Computed properties of In8Al3GaP12 (P1)

In8Al3GaP12 was derived from In2GaAs3 (Cm; itself made from InAs by substitution) by replacing As by P, then replacing 75% of the Ga by Al in an ordered pattern.

Method
Structure relaxed by PBEsol in the program VASP. Also run on that structure: the hybrid HSE06@PBE (GPAW).

Computing times, on virtual CPUs of a shared server
Method | k-points | One run
PBEsol (VASP) | 3×3×2 | not given
r2SCAN (VASP) | 3×3×2 | not given
HSE06@PBE (GPAW) | 2×2×1 | 2.3 min on 6 CPUs
One run is the wall time to compute the 24-atom cell from scratch, at fixed geometry with those k-points, plus any analysis of its bands, orbitals and charges, which differs between methods.

The formation energy's elemental references include orthorhombic P.

Properties
Property | PBEsol | HSE06@PBE
Band gap (eV) | 1.07 | 1.92
Formation energy (eV/atom) | −0.297 | n/a
Volume per atom (Å³) | 23.58 | n/a

In PBEsol the gap is direct in this ordered cell; the valence edge is mainly P p; the conduction edge is mainly P s and In s. The tight-binding model GFN1-xTB has no result, as it failed a test of convergence.

Stability
At 0 K, the machine-learned potential PET-OMAD-S finds no imaginary vibration at the zone centre.

Structure
Triclinic, P1 (No. 1), with a = 8.108 Å, b = 8.114 Å, c = 10.721 Å, α = 100.8°, β = 100.9°, γ = 120.0°
Al (0.126, 0.792, 0.9208), (0.626, 0.792, 0.9205), (0.625, 0.626, 0.2476)
Ga (0.125, 0.625, 0.2470)
P (0.988, 0.982, 0.9907), (0.488, 0.982, 0.9908), (0.505, 0.346, 0.3272), (0.005, 0.347, 0.3272), (0.000, 0.167, 0.6649), (0.500, 0.168, 0.6655), (0.507, 0.672, 0.6824), (0.007, 0.672, 0.6827), (0.012, 0.519, 0.0087), (0.512, 0.520, 0.0088), (0.488, 0.813, 0.3259), (0.988, 0.813, 0.3259)
In (0.622, 0.120, 0.2466), (0.122, 0.120, 0.2466), (0.128, 0.464, 0.5829), (0.628, 0.464, 0.5830), (0.128, 0.296, 0.9198), (0.628, 0.296, 0.9203), (0.621, 0.952, 0.5820), (0.122, 0.951, 0.5821)